Relaxed structures: Al2Tl2SSe3

Biaxial strain was applied to Al2Tl2SSe3 in the (0001) plane. Positive strain is tensile. The atoms and the rest of the lattice relaxed, so that the only stress is the imposed one.

Al2Tl2SSe3 (P3m1), relaxed in WC (GPAW):
{"group": "P3m1", "cell": {"a": 3.697, "c": 15.114}, "sites": [["Al", "1c", "2/3", "1/3", 0.2402], ["Al", "1c", "2/3", "1/3", 0.7482], ["S", "1b", "1/3", "2/3", 0.1567], ["Se", "1a", 0, 0, 0.3343], ["Se", "1a", 0, 0, 0.655], ["Se", "1b", "1/3", "2/3", 0.8422], ["Tl", "1a", 0, 0, 0.0015], ["Tl", "1b", "1/3", "2/3", 0.4934]]}

Al2Tl2SSe3 (P3m1), relaxed in optPBE-vdW (VASP):
{"group": "P3m1", "cell": {"a": 3.769, "c": 15.546}, "sites": [["Al", "1c", "2/3", "1/3", 0.2402], ["Al", "1c", "2/3", "1/3", 0.7482], ["S", "1b", "1/3", "2/3", 0.1587], ["Se", "1a", 0, 0, 0.3321], ["Se", "1a", 0, 0, 0.6573], ["Se", "1b", "1/3", "2/3", 0.84], ["Tl", "1a", 0, 0, 0.0015], ["Tl", "1b", "1/3", "2/3", 0.4933]]}

Al2Tl2SSe3 (P3m1), relaxed in r2SCAN+SOC (our DFT code):
{"group": "P3m1", "cell": {"a": 3.721, "c": 15.358}, "sites": [["Al", "1c", "2/3", "1/3", 0.2404], ["Al", "1c", "2/3", "1/3", 0.7481], ["S", "1b", "1/3", "2/3", 0.1587], ["Se", "1a", 0, 0, 0.3327], ["Se", "1a", 0, 0, 0.6573], ["Se", "1b", "1/3", "2/3", 0.8404], ["Tl", "1a", 0, 0, 0.0008], ["Tl", "1b", "1/3", "2/3", 0.4929]]}

Al2Tl2SSe3 (P3m1), relaxed in HISS (our DFT code):
{"group": "P3m1", "cell": {"a": 3.704, "c": 15.319}, "sites": [["Al", "1c", "2/3", "1/3", 0.2404], ["Al", "1c", "2/3", "1/3", 0.7481], ["S", "1b", "1/3", "2/3", 0.1592], ["Se", "1a", 0, 0, 0.3321], ["Se", "1a", 0, 0, 0.6579], ["Se", "1b", "1/3", "2/3", 0.8398], ["Tl", "1a", 0, 0, 0.0008], ["Tl", "1b", "1/3", "2/3", 0.493]]}

Al2Tl2SSe3 (P3m1), relaxed in LDA (CP2K):
{"group": "P3m1", "cell": {"a": 3.673, "c": 14.939}, "sites": [["Al", "1c", "2/3", "1/3", 0.2404], ["Al", "1c", "2/3", "1/3", 0.7481], ["S", "1b", "1/3", "2/3", 0.1565], ["Se", "1a", 0, 0, 0.3346], ["Se", "1a", 0, 0, 0.6547], ["Se", "1b", "1/3", "2/3", 0.8422], ["Tl", "1a", 0, 0, 0.0015], ["Tl", "1b", "1/3", "2/3", 0.4935]]}

Al2Tl2SSe3 (P3m1), -1% biaxial strain in the (0001) plane, relaxed in r2SCAN (our DFT code):
{"group": "P3m1", "cell": {"a": 3.687, "c": 15.465}, "sites": [["Al", "1c", "2/3", "1/3", 0.2404], ["Al", "1c", "2/3", "1/3", 0.7482], ["S", "1b", "1/3", "2/3", 0.1586], ["Se", "1a", 0, 0, 0.3325], ["Se", "1a", 0, 0, 0.6573], ["Se", "1b", "1/3", "2/3", 0.8401], ["Tl", "1a", 0, 0, 0.0011], ["Tl", "1b", "1/3", "2/3", 0.4933]]}

Al2Tl2SSe3 (P3m1), -1% biaxial strain in the (0001) plane, relaxed in PBEsol (our DFT code):
{"group": "P3m1", "cell": {"a": 3.657, "c": 15.249}, "sites": [["Al", "1c", "2/3", "1/3", 0.2402], ["Al", "1c", "2/3", "1/3", 0.7482], ["S", "1b", "1/3", "2/3", 0.157], ["Se", "1a", 0, 0, 0.334], ["Se", "1a", 0, 0, 0.6555], ["Se", "1b", "1/3", "2/3", 0.8418], ["Tl", "1a", 0, 0, 0.0014], ["Tl", "1b", "1/3", "2/3", 0.4934]]}

Al2Tl2SSe3 (P3m1), -1% biaxial strain in the (0001) plane, relaxed in WC (GPAW):
{"group": "P3m1", "cell": {"a": 3.66, "c": 15.219}, "sites": [["Al", "1c", "2/3", "1/3", 0.2401], ["Al", "1c", "2/3", "1/3", 0.7482], ["S", "1b", "1/3", "2/3", 0.1567], ["Se", "1a", 0, 0, 0.3344], ["Se", "1a", 0, 0, 0.6551], ["Se", "1b", "1/3", "2/3", 0.8422], ["Tl", "1a", 0, 0, 0.0014], ["Tl", "1b", "1/3", "2/3", 0.4933]]}

Al2Tl2SSe3 (P3m1), -1% biaxial strain in the (0001) plane, relaxed in r2SCAN+SOC (our DFT code):
{"group": "P3m1", "cell": {"a": 3.684, "c": 15.448}, "sites": [["Al", "1c", "2/3", "1/3", 0.2404], ["Al", "1c", "2/3", "1/3", 0.7481], ["S", "1b", "1/3", "2/3", 0.1588], ["Se", "1a", 0, 0, 0.333], ["Se", "1a", 0, 0, 0.6574], ["Se", "1b", "1/3", "2/3", 0.8405], ["Tl", "1a", 0, 0, 0.0005], ["Tl", "1b", "1/3", "2/3", 0.4927]]}

Al2Tl2SSe3 (P3m1), -1% biaxial strain in the (0001) plane, relaxed in HISS (our DFT code):
{"group": "P3m1", "cell": {"a": 3.666, "c": 15.406}, "sites": [["Al", "1c", "2/3", "1/3", 0.2404], ["Al", "1c", "2/3", "1/3", 0.7481], ["S", "1b", "1/3", "2/3", 0.1592], ["Se", "1a", 0, 0, 0.3324], ["Se", "1a", 0, 0, 0.6579], ["Se", "1b", "1/3", "2/3", 0.84], ["Tl", "1a", 0, 0, 0.0006], ["Tl", "1b", "1/3", "2/3", 0.4928]]}

Al2Tl2SSe3 (P3m1), -2% biaxial strain in the (0001) plane, relaxed in r2SCAN (our DFT code):
{"group": "P3m1", "cell": {"a": 3.65, "c": 15.548}, "sites": [["Al", "1c", "2/3", "1/3", 0.2404], ["Al", "1c", "2/3", "1/3", 0.7482], ["S", "1b", "1/3", "2/3", 0.1585], ["Se", "1a", 0, 0, 0.3327], ["Se", "1a", 0, 0, 0.6572], ["Se", "1b", "1/3", "2/3", 0.8402], ["Tl", "1a", 0, 0, 0.0009], ["Tl", "1b", "1/3", "2/3", 0.4932]]}

Al2Tl2SSe3 (P3m1), -2% biaxial strain in the (0001) plane, relaxed in PBEsol (our DFT code):
{"group": "P3m1", "cell": {"a": 3.621, "c": 15.342}, "sites": [["Al", "1c", "2/3", "1/3", 0.2402], ["Al", "1c", "2/3", "1/3", 0.7482], ["S", "1b", "1/3", "2/3", 0.157], ["Se", "1a", 0, 0, 0.3341], ["Se", "1a", 0, 0, 0.6554], ["Se", "1b", "1/3", "2/3", 0.8419], ["Tl", "1a", 0, 0, 0.0013], ["Tl", "1b", "1/3", "2/3", 0.4933]]}

Al2Tl2SSe3 (P3m1), -2% biaxial strain in the (0001) plane, relaxed in WC (GPAW):
{"group": "P3m1", "cell": {"a": 3.623, "c": 15.324}, "sites": [["Al", "1c", "2/3", "1/3", 0.2401], ["Al", "1c", "2/3", "1/3", 0.7482], ["S", "1b", "1/3", "2/3", 0.1568], ["Se", "1a", 0, 0, 0.3345], ["Se", "1a", 0, 0, 0.6551], ["Se", "1b", "1/3", "2/3", 0.8422], ["Tl", "1a", 0, 0, 0.0012], ["Tl", "1b", "1/3", "2/3", 0.4932]]}

Al2Tl2SSe3 (P3m1), -2% biaxial strain in the (0001) plane, relaxed in r2SCAN+SOC (our DFT code):
{"group": "P3m1", "cell": {"a": 3.647, "c": 15.536}, "sites": [["Al", "1c", "2/3", "1/3", 0.2404], ["Al", "1c", "2/3", "1/3", 0.7481], ["S", "1b", "1/3", "2/3", 0.1589], ["Se", "1a", 0, 0, 0.3332], ["Se", "1a", 0, 0, 0.6574], ["Se", "1b", "1/3", "2/3", 0.8407], ["Tl", "1a", 0, 0, 0.0002], ["Tl", "1b", "1/3", "2/3", 0.4925]]}

Al2Tl2SSe3 (P3m1), -2% biaxial strain in the (0001) plane, relaxed in HISS (our DFT code):
{"group": "P3m1", "cell": {"a": 3.629, "c": 15.49}, "sites": [["Al", "1c", "2/3", "1/3", 0.2404], ["Al", "1c", "2/3", "1/3", 0.7481], ["S", "1b", "1/3", "2/3", 0.1592], ["Se", "1a", 0, 0, 0.3326], ["Se", "1a", 0, 0, 0.6579], ["Se", "1b", "1/3", "2/3", 0.8401], ["Tl", "1a", 0, 0, 0.0004], ["Tl", "1b", "1/3", "2/3", 0.4926]]}

Al2Tl2SSe3 (P3m1), -3% biaxial strain in the (0001) plane, relaxed in r2SCAN (our DFT code):
{"group": "P3m1", "cell": {"a": 3.612, "c": 15.633}, "sites": [["Al", "1c", "2/3", "1/3", 0.2404], ["Al", "1c", "2/3", "1/3", 0.7482], ["S", "1b", "1/3", "2/3", 0.1586], ["Se", "1a", 0, 0, 0.3329], ["Se", "1a", 0, 0, 0.6572], ["Se", "1b", "1/3", "2/3", 0.8404], ["Tl", "1a", 0, 0, 0.0007], ["Tl", "1b", "1/3", "2/3", 0.493]]}

Al2Tl2SSe3 (P3m1), -3% biaxial strain in the (0001) plane, relaxed in PBEsol (our DFT code):
{"group": "P3m1", "cell": {"a": 3.584, "c": 15.433}, "sites": [["Al", "1c", "2/3", "1/3", 0.2402], ["Al", "1c", "2/3", "1/3", 0.7482], ["S", "1b", "1/3", "2/3", 0.1569], ["Se", "1a", 0, 0, 0.3343], ["Se", "1a", 0, 0, 0.6553], ["Se", "1b", "1/3", "2/3", 0.842], ["Tl", "1a", 0, 0, 0.0012], ["Tl", "1b", "1/3", "2/3", 0.4933]]}

Al2Tl2SSe3 (P3m1), -3% biaxial strain in the (0001) plane, relaxed in WC (GPAW):
{"group": "P3m1", "cell": {"a": 3.586, "c": 15.422}, "sites": [["Al", "1c", "2/3", "1/3", 0.2402], ["Al", "1c", "2/3", "1/3", 0.7482], ["S", "1b", "1/3", "2/3", 0.1567], ["Se", "1a", 0, 0, 0.3346], ["Se", "1a", 0, 0, 0.6551], ["Se", "1b", "1/3", "2/3", 0.8423], ["Tl", "1a", 0, 0, 0.0012], ["Tl", "1b", "1/3", "2/3", 0.4933]]}

Al2Tl2SSe3 (P3m1), -3% biaxial strain in the (0001) plane, relaxed in optPBE-vdW (VASP):
{"group": "P3m1", "cell": {"a": 3.656, "c": 15.81}, "sites": [["Al", "1c", "2/3", "1/3", 0.2402], ["Al", "1c", "2/3", "1/3", 0.7482], ["S", "1b", "1/3", "2/3", 0.1588], ["Se", "1a", 0, 0, 0.3327], ["Se", "1a", 0, 0, 0.6574], ["Se", "1b", "1/3", "2/3", 0.8405], ["Tl", "1a", 0, 0, 0.0008], ["Tl", "1b", "1/3", "2/3", 0.4928]]}

Al2Tl2SSe3 (P3m1), -3% biaxial strain in the (0001) plane, relaxed in r2SCAN+SOC (our DFT code):
{"group": "P3m1", "cell": {"a": 3.609, "c": 15.626}, "sites": [["Al", "1c", "2/3", "1/3", 0.2404], ["Al", "1c", "2/3", "1/3", 0.7481], ["S", "1b", "1/3", "2/3", 0.159], ["Se", "1a", 0, 0, 0.3335], ["Se", "1a", 0, 0, 0.6575], ["Se", "1b", "1/3", "2/3", 0.8409], ["Tl", "1a", 0, 0, 0.9999], ["Tl", "1b", "1/3", "2/3", 0.4922]]}

Al2Tl2SSe3 (P3m1), -3% biaxial strain in the (0001) plane, relaxed in HISS (our DFT code):
{"group": "P3m1", "cell": {"a": 3.592, "c": 15.576}, "sites": [["Al", "1c", "2/3", "1/3", 0.2404], ["Al", "1c", "2/3", "1/3", 0.7482], ["S", "1b", "1/3", "2/3", 0.1593], ["Se", "1a", 0, 0, 0.3329], ["Se", "1a", 0, 0, 0.6579], ["Se", "1b", "1/3", "2/3", 0.8404], ["Tl", "1a", 0, 0, 0.0001], ["Tl", "1b", "1/3", "2/3", 0.4924]]}

Al2Tl2SSe3 (P3m1), -3% biaxial strain in the (0001) plane, relaxed in LDA (CP2K):
{"group": "P3m1", "cell": {"a": 3.563, "c": 15.287}, "sites": [["Al", "1c", "2/3", "1/3", 0.2403], ["Al", "1c", "2/3", "1/3", 0.7481], ["S", "1b", "1/3", "2/3", 0.157], ["Se", "1a", 0, 0, 0.3345], ["Se", "1a", 0, 0, 0.6552], ["Se", "1b", "1/3", "2/3", 0.842], ["Tl", "1a", 0, 0, 0.0011], ["Tl", "1b", "1/3", "2/3", 0.4933]]}

Al2Tl2SSe3 (P3m1), -3% biaxial strain in the (0001) plane, other dimensions held, relaxed in r2SCAN (our DFT code):
{"group": "P3m1", "cell": {"a": 3.612, "c": 15.376}, "sites": [["Al", "1c", "2/3", "1/3", 0.2403], ["Al", "1c", "2/3", "1/3", 0.7482], ["S", "1b", "1/3", "2/3", 0.1575], ["Se", "1a", 0, 0, 0.3336], ["Se", "1a", 0, 0, 0.6562], ["Se", "1b", "1/3", "2/3", 0.8411], ["Tl", "1a", 0, 0, 0.0011], ["Tl", "1b", "1/3", "2/3", 0.4934]]}

Al2Tl2SSe3 (P3m1), -3% biaxial strain in the (0001) plane, other dimensions held, relaxed in PBEsol (our DFT code):
{"group": "P3m1", "cell": {"a": 3.584, "c": 15.138}, "sites": [["Al", "1c", "2/3", "1/3", 0.2401], ["Al", "1c", "2/3", "1/3", 0.7482], ["S", "1b", "1/3", "2/3", 0.1558], ["Se", "1a", 0, 0, 0.3352], ["Se", "1a", 0, 0, 0.6542], ["Se", "1b", "1/3", "2/3", 0.843], ["Tl", "1a", 0, 0, 0.0015], ["Tl", "1b", "1/3", "2/3", 0.4935]]}

Al2Tl2SSe3 (P3m1), -3% biaxial strain in the (0001) plane, other dimensions held, relaxed in WC (GPAW):
{"group": "P3m1", "cell": {"a": 3.586, "c": 15.116}, "sites": [["Al", "1c", "2/3", "1/3", 0.2401], ["Al", "1c", "2/3", "1/3", 0.7481], ["S", "1b", "1/3", "2/3", 0.1555], ["Se", "1a", 0, 0, 0.3356], ["Se", "1a", 0, 0, 0.6538], ["Se", "1b", "1/3", "2/3", 0.8433], ["Tl", "1a", 0, 0, 0.0015], ["Tl", "1b", "1/3", "2/3", 0.4935]]}

Al2Tl2SSe3 (P3m1), -3% biaxial strain in the (0001) plane, other dimensions held, relaxed in r2SCAN+SOC (our DFT code):
{"group": "P3m1", "cell": {"a": 3.609, "c": 15.359}, "sites": [["Al", "1c", "2/3", "1/3", 0.2403], ["Al", "1c", "2/3", "1/3", 0.7481], ["S", "1b", "1/3", "2/3", 0.1577], ["Se", "1a", 0, 0, 0.3339], ["Se", "1a", 0, 0, 0.6562], ["Se", "1b", "1/3", "2/3", 0.8414], ["Tl", "1a", 0, 0, 0.0007], ["Tl", "1b", "1/3", "2/3", 0.493]]}

Al2Tl2SSe3 (P3m1), -3% biaxial strain in the (0001) plane, other dimensions held, relaxed in HISS (our DFT code):
{"group": "P3m1", "cell": {"a": 3.592, "c": 15.322}, "sites": [["Al", "1c", "2/3", "1/3", 0.2403], ["Al", "1c", "2/3", "1/3", 0.7481], ["S", "1b", "1/3", "2/3", 0.1581], ["Se", "1a", 0, 0, 0.3334], ["Se", "1a", 0, 0, 0.6567], ["Se", "1b", "1/3", "2/3", 0.841], ["Tl", "1a", 0, 0, 0.0008], ["Tl", "1b", "1/3", "2/3", 0.493]]}
